Relaxed structures: Si2CGe

The amount of Al in Si2CGe was varied, by putting it in place of one Si atom (3-fold site) in cells of 32, 16 and 8 atoms. In each cell the atoms and the lattice relaxed.

Si2CGe (Pmn21), relaxed in PBEsol (GPAW):
{"group": "Pmn2_1", "cell": {"a": 3.383, "b": 7.171, "c": 4.875}, "sites": [["C", "2a", 0, 0.0928, 0.9956], ["Ge", "2a", 0, 0.637, 0.9857], ["Si", "2a", 0, 0.3281, 0.8114], ["Si", "2a", 0, 0.9099, 0.7072]]}

Si2CGe (Pmn21), relaxed in r2SCAN+rVV10 (VASP):
{"group": "Pmn2_1", "cell": {"a": 3.423, "b": 7.098, "c": 4.87}, "sites": [["C", "2a", 0, 0.0947, 0.995], ["Ge", "2a", 0, 0.636, 0.9915], ["Si", "2a", 0, 0.3296, 0.8043], ["Si", "2a", 0, 0.9074, 0.7093]]}

Al substituting for Si (3-fold site) in Si2CGe (Pmn21), 6.25% Al, relaxed in PBEsol (GPAW):
32
Lattice="-6.7387 0.0021 -4.9374 6.7387 0.0021 -4.9374 0 -7.1593 -4.9344" pbc="T T T"
Si 0 -4.825 -10.779
Ge 0 -2.615 -9.97
C -3.384 -6.49 -9.91
C 0 -6.515 -9.888
C 3.384 -6.49 -9.91
Si -1.715 -6.522 -8.854
Si 1.715 -6.522 -8.854
Si -5.069 -6.501 -8.836
Si 5.069 -6.501 -8.836
Si -1.664 -2.358 -8.33
Si 1.664 -2.358 -8.33
Ge -5.047 -4.553 -7.456
Ge -1.676 -4.562 -7.466
Ge 1.676 -4.562 -7.466
Ge 5.047 -4.553 -7.456
C -1.665 -0.666 -7.427
C 1.665 -0.666 -7.427
Si 0 -0.656 -6.375
Si -3.355 -0.643 -6.401
Si 3.355 -0.643 -6.401
Si -3.359 -4.809 -5.863
Si 3.359 -4.809 -5.863
Si 0 -4.811 -5.835
Ge -3.386 -2.605 -5.014
Ge 0 -2.598 -4.978
Ge 3.386 -2.605 -5.014
C 0 -6.44 -4.885
Si -1.719 -2.343 -3.393
Si 1.719 -2.343 -3.393
C -1.79 -0.661 -2.544
C 1.79 -0.661 -2.544
Al 0 -0.604 -1.496

Al substituting for Si (3-fold site) in Si2CGe (Pmn21), 12.5% Al, relaxed in PBEsol (GPAW):
16
Lattice="-3.3245 0.0048 -5.0072 3.3245 0.0048 -5.0072 0 -7.1844 0.0068" pbc="T T T"
Al 0 -0.602 -6.517
Si 0 -4.836 -5.877
Ge 0 -2.629 -5.123
C 0 -6.464 -4.97
Si -1.637 -6.543 -3.958
Si 1.637 -6.543 -3.958
Si -1.62 -2.358 -3.418
Si 1.62 -2.358 -3.418
Ge -1.694 -4.58 -2.557
Ge 1.694 -4.58 -2.557
C -1.586 -0.666 -2.584
C 1.586 -0.666 -2.584
Si 0 -0.637 -1.498
Si 0 -4.835 -0.917
Ge 0 -2.597 -0.059
C 0 -6.531 -0.022

Al substituting for Si (3-fold site) in Si2CGe (Pmn21), 25% Al, relaxed in PBEsol (GPAW):
8
Lattice="-3.2338 0 0 0 0.0018 -5.1868 0 -7.2122 0.0019" pbc="T T T"
C 0 -6.504 -5.157
Si -1.617 -6.592 -4.108
Si -1.617 -2.361 -3.512
C -1.617 -0.672 -2.754
Ge -1.617 -4.616 -2.658
Al 0 -0.596 -1.577
Si 0 -4.873 -0.873
Ge 0 -2.628 -0.101

Al substituting for Si (3-fold site) in Si2CGe (Pmn21), 25% Al, relaxed in r2SCAN+rVV10 (VASP):
8
Lattice="-3.2398 0 0 0 -0.0008 -5.1701 0 -7.177 -0.0018" pbc="T T T"
C 0 -6.463 -5.146
Si -1.62 -6.552 -4.09
Si -1.62 -2.354 -3.518
C -1.62 -0.679 -2.744
Ge -1.62 -4.589 -2.645
Al 0 -0.609 -1.565
Si 0 -4.843 -0.887
Ge 0 -2.622 -0.092
